Relaxed structures: BaNbO3

In BaNbO3, one Nb atom in 8 was replaced by Li or Zn. All runs used one cell of 40 atoms, in which the atoms and the lattice relaxed.

BaNbO3 (Pm-3m), relaxed in r2SCAN+D3(BJ)-ATM:
{"group": "Pm-3m", "cell": {"a": 4.092}, "sites": [["Ba", "1a", 0, 0, 0], ["Nb", "1b", 0.5, 0.5, 0.5], ["O", "3c", 0, 0.5, 0.5]]}

BaNbO3 (Pm-3m), relaxed in HISS:
{"group": "Pm-3m", "cell": {"a": 4.069}, "sites": [["Ba", "1a", 0, 0, 0], ["Nb", "1b", 0.5, 0.5, 0.5], ["O", "3c", 0, 0.5, 0.5]]}

Li substituting for Nb in BaNbO3 (Pm-3m), 1 in 8, relaxed in r2SCAN:
{"group": "Pm-3m", "cell": {"a": 8.204}, "sites": [["Ba", "8g", 0.2432, 0.2432, 0.2432], ["Li", "1a", 0, 0, 0], ["Nb", "1b", 0.5, 0.5, 0.5], ["Nb", "3c", 0, 0.5, 0.5], ["Nb", "3d", 0, 0, 0.5], ["O", "6e", 0, 0, 0.2657], ["O", "6f", 0.2514, 0.5, 0.5], ["O", "12h", 0, 0.2539, 0.5]]}

Li substituting for Nb in BaNbO3 (Pm-3m), 1 in 8, relaxed in PBEsol:
{"group": "Pm-3m", "cell": {"a": 8.145}, "sites": [["Ba", "8g", 0.2424, 0.2424, 0.2424], ["Li", "1a", 0, 0, 0], ["Nb", "1b", 0.5, 0.5, 0.5], ["Nb", "3c", 0, 0.5, 0.5], ["Nb", "3d", 0, 0, 0.5], ["O", "6e", 0, 0, 0.2634], ["O", "6f", 0.2505, 0.5, 0.5], ["O", "12h", 0, 0.2528, 0.5]]}

Li substituting for Nb in BaNbO3 (Pm-3m), 1 in 8, relaxed in r2SCAN+D3(BJ)-ATM:
{"group": "Pm-3m", "cell": {"a": 8.185}, "sites": [["Ba", "8g", 0.243, 0.243, 0.243], ["Li", "1a", 0, 0, 0], ["Nb", "1b", 0.5, 0.5, 0.5], ["Nb", "3c", 0, 0.5, 0.5], ["Nb", "3d", 0, 0, 0.5], ["O", "6e", 0, 0, 0.2651], ["O", "6f", 0.2511, 0.5, 0.5], ["O", "12h", 0, 0.2536, 0.5]]}

Li substituting for Nb in BaNbO3 (Pm-3m), 1 in 8, relaxed in HSE06:
{"group": "Pm-3m", "cell": {"a": 8.172}, "sites": [["Ba", "8g", 0.2431, 0.2431, 0.2431], ["Li", "1a", 0, 0, 0], ["Nb", "1b", 0.5, 0.5, 0.5], ["Nb", "3c", 0, 0.5, 0.5], ["Nb", "3d", 0, 0, 0.5], ["O", "6e", 0, 0, 0.2666], ["O", "6f", 0.252, 0.5, 0.5], ["O", "12h", 0, 0.2546, 0.5]]}

Li substituting for Nb in BaNbO3 (Pm-3m), 1 in 8, relaxed in HISS:
{"group": "Pm-3m", "cell": {"a": 8.148}, "sites": [["Ba", "8g", 0.2428, 0.2428, 0.2428], ["Li", "1a", 0, 0, 0], ["Nb", "1b", 0.5, 0.5, 0.5], ["Nb", "3c", 0, 0.5, 0.5], ["Nb", "3d", 0, 0, 0.5], ["O", "6e", 0, 0, 0.2669], ["O", "6f", 0.2523, 0.5, 0.5], ["O", "12h", 0, 0.2549, 0.5]]}

Zn substituting for Nb in BaNbO3 (Pm-3m), 1 in 8, relaxed in r2SCAN:
{"group": "Pm-3m", "cell": {"a": 8.197}, "sites": [["Ba", "8g", 0.2456, 0.2456, 0.2456], ["Nb", "1b", 0.5, 0.5, 0.5], ["Nb", "3c", 0, 0.5, 0.5], ["Nb", "3d", 0, 0, 0.5], ["O", "6e", 0, 0, 0.2601], ["O", "6f", 0.251, 0.5, 0.5], ["O", "12h", 0, 0.2518, 0.5], ["Zn", "1a", 0, 0, 0]]}

Zn substituting for Nb in BaNbO3 (Pm-3m), 1 in 8, relaxed in PBEsol:
{"group": "Pm-3m", "cell": {"a": 8.143}, "sites": [["Ba", "8g", 0.2449, 0.2449, 0.2449], ["Nb", "1b", 0.5, 0.5, 0.5], ["Nb", "3c", 0, 0.5, 0.5], ["Nb", "3d", 0, 0, 0.5], ["O", "6e", 0, 0, 0.2587], ["O", "6f", 0.2503, 0.5, 0.5], ["O", "12h", 0, 0.2511, 0.5], ["Zn", "1a", 0, 0, 0]]}

Zn substituting for Nb in BaNbO3 (Pm-3m), 1 in 8, relaxed in r2SCAN+D3(BJ)-ATM:
{"group": "Pm-3m", "cell": {"a": 8.18}, "sites": [["Ba", "8g", 0.2456, 0.2456, 0.2456], ["Nb", "1b", 0.5, 0.5, 0.5], ["Nb", "3c", 0, 0.5, 0.5], ["Nb", "3d", 0, 0, 0.5], ["O", "6e", 0, 0, 0.2598], ["O", "6f", 0.2508, 0.5, 0.5], ["O", "12h", 0, 0.2517, 0.5], ["Zn", "1a", 0, 0, 0]]}

Zn substituting for Nb in BaNbO3 (Pm-3m), 1 in 8, relaxed in HSE06:
{"group": "Pm-3m", "cell": {"a": 8.175}, "sites": [["Ba", "8g", 0.2473, 0.2473, 0.2473], ["Nb", "1b", 0.5, 0.5, 0.5], ["Nb", "3c", 0, 0.5, 0.5], ["Nb", "3d", 0, 0, 0.5], ["O", "6e", 0, 0, 0.2629], ["O", "6f", 0.2537, 0.5, 0.5], ["O", "12h", 0, 0.2552, 0.5], ["Zn", "1a", 0, 0, 0]]}

Zn substituting for Nb in BaNbO3 (Pm-3m), 1 in 8, relaxed in HISS:
{"group": "Pm-3m", "cell": {"a": 8.153}, "sites": [["Ba", "8g", 0.2465, 0.2465, 0.2465], ["Nb", "1b", 0.5, 0.5, 0.5], ["Nb", "3c", 0, 0.5, 0.5], ["Nb", "3d", 0, 0, 0.5], ["O", "6e", 0, 0, 0.2627], ["O", "6f", 0.2541, 0.5, 0.5], ["O", "12h", 0, 0.2562, 0.5], ["Zn", "1a", 0, 0, 0]]}
